Tetragonal ScZr4 from first principles

The starting structure is a calculated one from the Alexandria database (agm003193827).

We optimised the atoms and lattice with plane-wave r2SCAN, keeping the symmetry. For comparison we relaxed it with PBEsol.

Computing times, on virtual CPUs of a shared AMD EPYC server
Method | k-points | One run
r2SCAN | 9×9×9 | 66 s on 1 CPU
PBEsol | 9×9×9 | 43 s on 1 CPU
r2SCAN+SOC | 9×9×9 | 2 min on 1 CPU
HSE06 | 7×7×7 | 48 s on 4 CPUs
One run is the wall time to compute the 5-atom cell from scratch, at fixed geometry with those k-points, plus any analysis of its bands, orbitals and charges, which differs between methods.

The plasma energy is the unscreened one, from the bands' slopes on the Fermi surface, which was sampled on a fine grid of its own, and not on the k-mesh. It is not the plasmon's energy, which is shifted by transitions between bands. Among metals that have been measured, Drude fits to optical data mostly come within 10% of such values for simple and noble metals. They are up to about 40% lower for transition metals and their compounds, and lower still for strongly correlated ones. The mean over directions is a root mean square. The resistivity is only the part that phonons cause in a perfect, ordered crystal, by the Boltzmann equation with harmonic phonons and no thermal expansion. In tests, half of 74 compounds measured 1.1 to 2 times r2SCAN's value, or 1.2 to 2.1 times PBEsol's, in part from their defects. A quarter measured more, carbides often several times as much, and a few about a third less than was computed. With a mean free path under about 3 nm a real metal's resistivity begins to saturate. That is left out, and may be why PBEsol puts titanium's and vanadium's about 25% high. Vanadium's is 60% high in r2SCAN, which makes its coupling too strong. The mean over directions is the inverse of the mean conductivity, and is near a polycrystal's value.

Property | Method and value
Formation energy (eV/atom) | r2SCAN gives 0.045, PBEsol gives 0.023
Volume per atom (Å³) | r2SCAN gives 23.41, PBEsol gives 22.28
Resistivity from phonons at 300 K (mean over directions), in μΩ cm | PBEsol gives 60.9
Drude plasma energy (mean over directions), in eV | r2SCAN gives 4.31, PBEsol gives 4.56

It has no band gap in r2SCAN, and the states at the Fermi level are mainly Zr d. It has none in HSE06 either.

At 0 K, r2SCAN finds no imaginary vibration in a supercell of 320 atoms, though the machine-learned potential SevenNet-0 finds almost no stiffness against one strain. In r2SCAN it is unstable against its elements.

{"space_group": "I4/m (No. 87)", "abc_angstrom": [7.208, 7.208, 4.505], "angles": [90, 90, 90], "sites": [["Sc", "2a", 0, 0, 0], ["Zr", "8h", 0.2004, 0.4004, 0]]}